Computed properties of Zn3CdIn2P2N8 (P1)

This crystal was modelled from Zn2InPN4 (Pmn21) by replacing 25% of the Zn by Cd in an ordered pattern.

Method
The geometry is from r2SCAN (our DFT code, 500 eV cutoff). Single-point runs followed with the hybrid HSE06 (VASP). Values from PBEsol (our DFT code) follow a separate relaxation.

Computing times, on virtual CPUs of a shared AMD EPYC server
Method | k-points | One run
r2SCAN (our DFT code) | 4×5×5 | 2.5 min on 1 CPU
PBEsol (our DFT code) | 4×5×5 | 97 s on 1 CPU
r2SCAN+D4 (our DFT code) | 4×5×5 | 82 s on 1 CPU
HISS (our DFT code) | 2×3×3 | 97 s on 1 CPU
HSE06 (VASP) | 2×3×3 | not given
One run is the wall time to compute the 16-atom cell from scratch, at fixed geometry with those k-points, plus any analysis of its bands, orbitals and charges, which differs between methods.

The formation energy's elemental references include orthorhombic P.

Structure
The crystal is triclinic, P1 (No. 1), with a = 5.296 Å, b = 5.627 Å, c = 6.425 Å, α = 89.9°, β = 89.8°, γ = 89.8°. Its sites are N (0.096, 0.600, 0.020), (0.595, 0.394, 0.498), (0.689, 0.304, 0.001), (0.187, 0.681, 0.481), (0.123, 0.205, 0.789), (0.581, 0.821, 0.712), (0.116, 0.170, 0.208), (0.615, 0.822, 0.292); P (0.003, 0.322, 0.003), (0.495, 0.677, 0.497); Cd (0.998, 0.836, 0.754); Zn (0.503, 0.176, 0.747), (0.997, 0.833, 0.248), (0.502, 0.166, 0.252); In (0.501, 0.645, 0.006), (0.002, 0.349, 0.493).

Properties
Method | Band gap (eV) | Formation energy (eV/atom) | Volume per atom (Å³) | Mean static permittivity
r2SCAN | 1.43 | −0.381 | 11.97 | 11.1
HSE06 | 2.40 | n/a | n/a | n/a
PBEsol | 1.09 | −0.319 | 11.88 | n/a

In r2SCAN the gap is direct; the valence edge is mainly N p; the conduction edge is mainly N s and In s. The hybrid HISS in our DFT code disagrees on the band gap, giving 3.16 eV.

Stability
At 0 K, r2SCAN finds no imaginary vibration at the zone centre. Its r2SCAN energy of mixing from Zn2InPN4 and Cd2InPN4 in the Pmn21 structure is +13 meV/atom.